Relaxed structures: Pt3Ge

In Pt3Ge at 9 GPa, every Pt atom was replaced by Ni, Cu, Pd or Au. Each began in the structure of Pt3Ge, and the atoms and the lattice relaxed at 9 GPa within its symmetry.

Pt3Ge (I4/mcm), at 9 GPa, relaxed in PBEsol (VASP):
{"group": "I4/mcm", "cell": {"a": 5.426, "c": 7.888}, "sites": [["Ge", "4b", 0, 0.5, 0.25], ["Pt", "4a", 0, 0, 0.25], ["Pt", "8h", 0.1971, 0.3029, 0.5]]}

Ni3Ge (Pm-3m), at 9 GPa, relaxed in PBEsol (VASP):
{"group": "Pm-3m", "cell": {"a": 3.482}, "sites": [["Ge", "1b", 0.5, 0.5, 0.5], ["Ni", "3d", 0, 0, 0.5]]}

Ni3Ge (Pm-3m), at 9 GPa, relaxed in r2SCAN (GPAW):
{"group": "Pm-3m", "cell": {"a": 3.49}, "sites": [["Ge", "1b", 0.5, 0.5, 0.5], ["Ni", "3d", 0, 0, 0.5]]}

Cu3Ge (Pm-3m), at 9 GPa, relaxed in PBEsol (VASP):
{"group": "Pm-3m", "cell": {"a": 3.597}, "sites": [["Cu", "3d", 0, 0, 0.5], ["Ge", "1b", 0.5, 0.5, 0.5]]}

Cu3Ge (Pm-3m), at 9 GPa, relaxed in r2SCAN (GPAW):
{"group": "Pm-3m", "cell": {"a": 3.616}, "sites": [["Cu", "3d", 0, 0, 0.5], ["Ge", "1b", 0.5, 0.5, 0.5]]}

Pd3Ge (I4/mcm), at 9 GPa, relaxed in PBEsol (VASP):
{"group": "I4/mcm", "cell": {"a": 5.315, "c": 7.893}, "sites": [["Ge", "4b", 0, 0.5, 0.25], ["Pd", "4a", 0, 0, 0.25], ["Pd", "8h", 0.1954, 0.3046, 0.5]]}

Pd3Ge (I4/mcm), at 9 GPa, relaxed in r2SCAN (GPAW):
{"group": "I4/mcm", "cell": {"a": 5.365, "c": 7.944}, "sites": [["Ge", "4b", 0, 0.5, 0.25], ["Pd", "4a", 0, 0, 0.25], ["Pd", "8h", 0.1916, 0.3084, 0.5]]}

Au3Ge (I4/mcm), at 9 GPa, relaxed in PBEsol (VASP):
{"group": "I4/mcm", "cell": {"a": 5.654, "c": 8.191}, "sites": [["Au", "4a", 0, 0, 0.25], ["Au", "8h", 0.2242, 0.2758, 0.5], ["Ge", "4b", 0, 0.5, 0.25]]}

Au3Ge (I4/mcm), at 9 GPa, relaxed in r2SCAN (GPAW):
{"group": "I4/mcm", "cell": {"a": 5.632, "c": 8.542}, "sites": [["Au", "4a", 0, 0, 0.25], ["Au", "8h", 0.2001, 0.2999, 0.5], ["Ge", "4b", 0, 0.5, 0.25]]}
